Ag8InGaSn2Sb4 (Fmm2)

This crystal was derived from Ag4InSnSb2 (Pmm2; itself made from Ag3In by substitution) by replacing 50% of the In by Ga in an ordered pattern.

VASP relaxed the cell in PBEsol, with PBE PAW potentials (Ga_d, Ag, In_d, Sn_d, Sb), a 450 eV cutoff, Gaussian smearing of 0.1 eV.

Computing times, on virtual CPUs of a shared Intel Xeon server
Method | k-points | One run
PBEsol (VASP) | 5×5×5 | not given
r2SCAN (GPAW) | 5×5×5 | 40 min on 8 CPUs
One run is the wall time to compute the 16-atom cell from scratch, at fixed geometry with those k-points, plus any analysis of its bands, orbitals and charges, which differs between methods.

A machine-learned potential finds that this structure, once disturbed, distorts and gains at least 13 meV per atom. The density of states is a broadened average over interpolated bands, and can be 20% or more from the value at the Fermi level itself.

The crystal is orthorhombic (Fmm2). Its primitive cell in extended XYZ format, in Å:
16
Lattice="-4.3482 4.2857 0 -4.3482 -4.2857 0 4.3482 0 8.9087" pbc="T T T"
Ag 0 2.091 6.378
Ag 0 -2.091 6.378
Ag -4.348 -2.191 2.325
Ag -4.348 2.191 2.325
Ag -6.548 0 2.33
Ag -2.148 0 2.33
Ag -2.174 -2.143 4.387
Ag -2.174 2.143 4.387
Ga 0 0 0.129
In -4.348 0 0.004
Sn 0 0 4.329
Sn -4.348 0 4.228
Sb 2.306 0 6.613
Sb -2.306 0 6.613
Sb -2.174 -2.143 0.348
Sb -2.174 2.143 0.348

Method | Formation energy (eV/atom) | Volume per atom (Å³) | Density of states within 0.4 eV of E_F (states/eV per atom)
PBEsol | 0.071 | 20.75 | 0.34

It has no band gap in PBEsol. TM in the program VASP has no result, as its relaxation didn't settle in 14 steps. OFR2 in the program VASP has no result, as it relaxes the crystal to another structure.

In PBEsol it is unstable against its elements.